Relaxed structures: InGaAlAs3

In InGaAlAs3, one Ga atom in 6 (site 2 of 2) was replaced by Mg, Sn or Pb. All runs used one cell of 36 atoms, in which the atoms and the lattice relaxed.

InGaAlAs3 (Cm), relaxed in LDA:
{"group": "Cm", "cell": {"a": 15.097, "b": 4.046, "c": 9.694, "beta": 105.83}, "sites": [["Al", "2a", 0.3853, 0.5, 0.7773], ["Al", "2a", 0.4408, 0.5, 0.3911], ["As", "2a", 0.0036, 0, 0.6498], ["As", "2a", 0.0699, 0, 0.2833], ["As", "2a", 0.1889, 0.5, 0.9924], ["As", "2a", 0.2415, 0.5, 0.5878], ["As", "2a", 0.3473, 0, 0.3165], ["As", "2a", 0.3962, 0, 0.9232], ["Ga", "2a", 0.2256, 0, 0.4411], ["Ga", "2a", 0.2809, 0, 0.0576], ["In", "2a", 0.0556, 0.5, 0.1142], ["In", "2a", 0.1123, 0.5, 0.7177]]}

Mg substituting for Ga (site 2 of 2) in InGaAlAs3 (Cm), 1 in 6, relaxed in LDA:
36
Lattice="-7.5693 -6.0671 0.014 7.5693 -6.0671 -0.014 -2.6784 0 9.3818" pbc="T T T"
Mg 4.116 -8.089 0.546
Ga -3.485 -6.077 0.536
Ga 4.084 -4.035 0.522
In 0.54 -2.022 1.022
In 0.517 -10.141 1.055
In 0.517 -6.038 1.055
As 0.311 -8.089 2.649
As -7.283 -6.091 2.672
As 0.287 -4.021 2.658
As -3.16 -10.111 2.967
As -3.16 -6.068 2.967
As -3.171 -2.022 3.075
Al -1.927 -8.089 3.677
Al 5.622 -6.081 3.67
Al -1.947 -4.031 3.684
Ga -5.334 -6.068 4.137
Ga 2.235 -4.044 4.123
Ga 2.241 -8.089 4.163
As -5.493 -8.089 5.523
As 2.071 -6.057 5.521
As -5.499 -4.055 5.535
As -1.673 -8.089 6.104
As -9.236 -6.046 6.094
As -1.666 -4.066 6.08
In -0.228 -2.022 6.732
In -0.207 -10.121 6.767
In -0.207 -6.058 6.767
Al -3.81 -8.089 7.293
Al 3.789 -6.076 7.26
Al -3.78 -4.036 7.274
As -3.984 -2.022 8.597
As -4.064 -10.119 8.656
As -4.064 -6.06 8.656
As -7.362 -8.089 9.313
As 0.148 -5.992 9.31
As -7.421 -4.119 9.324

Sn substituting for Ga (site 2 of 2) in InGaAlAs3 (Cm), 1 in 6, relaxed in LDA:
36
Lattice="-7.5656 -6.1499 -0.0101 7.5656 -6.1499 0.0101 -2.6472 0 9.3519" pbc="T T T"
Sn 4.047 -8.2 0.531
Ga -3.449 -6.204 0.544
Ga 4.116 -4.045 0.554
In 0.498 -10.268 1.086
In 0.498 -6.132 1.086
In 0.572 -2.05 1.101
As 0.327 -8.2 2.635
As -7.256 -6.156 2.646
As 0.31 -4.094 2.656
As -3.136 -10.241 2.966
As -3.136 -6.159 2.966
As -3.121 -2.05 3.113
Al -1.923 -8.2 3.656
Al 5.644 -6.122 3.677
Al -1.922 -4.128 3.667
Ga -5.315 -6.157 4.132
Ga 2.25 -4.093 4.142
Ga 2.222 -8.2 4.181
As -5.464 -8.2 5.485
As 2.094 -6.14 5.496
As -5.472 -4.11 5.486
As -1.655 -8.2 6.079
As -9.225 -6.157 6.062
As -1.659 -4.093 6.073
In -0.217 -10.262 6.674
In -0.217 -6.138 6.674
In -0.202 -2.05 6.711
Al -3.792 -4.128 7.245
Al -3.795 -8.2 7.263
Al 3.774 -6.122 7.255
As -4.014 -10.243 8.617
As -4.014 -6.157 8.617
As -3.891 -2.05 8.559
As 0.161 -5.984 9.245
As -7.405 -4.266 9.235
As -7.323 -8.2 9.273

Pb substituting for Ga (site 2 of 2) in InGaAlAs3 (Cm), 1 in 6, relaxed in LDA:
36
Lattice="-7.5884 -6.1483 -0.0052 7.5884 -6.1483 0.0052 -2.6612 0 9.3788" pbc="T T T"
Pb 4.046 -8.198 0.523
Ga -3.461 -6.211 0.545
Ga 4.127 -4.036 0.55
In 0.481 -10.283 1.089
In 0.481 -6.113 1.089
In 0.583 -2.049 1.094
As 0.335 -8.198 2.634
As -7.285 -6.165 2.664
As 0.303 -4.082 2.669
As -3.148 -10.238 2.975
As -3.148 -6.158 2.975
As -3.13 -2.049 3.203
Al -1.916 -8.198 3.669
Al 5.659 -6.126 3.688
Al -1.929 -4.121 3.683
Ga -5.336 -6.154 4.141
Ga 2.253 -4.093 4.147
Ga 2.226 -8.198 4.198
As -5.487 -8.198 5.511
As 2.096 -6.135 5.52
As -5.492 -4.112 5.515
As -1.655 -8.198 6.102
As -9.246 -6.149 6.074
As -1.658 -4.098 6.079
In -0.218 -10.269 6.695
In -0.218 -6.126 6.695
In -0.214 -2.049 6.734
Al -3.803 -8.198 7.285
Al 3.803 -6.123 7.264
Al -3.785 -4.124 7.259
As -3.832 -2.049 8.544
As -4.041 -10.244 8.641
As -4.041 -6.151 8.641
As -7.489 -4.35 9.249
As -7.345 -8.198 9.303
As 0.099 -5.897 9.254
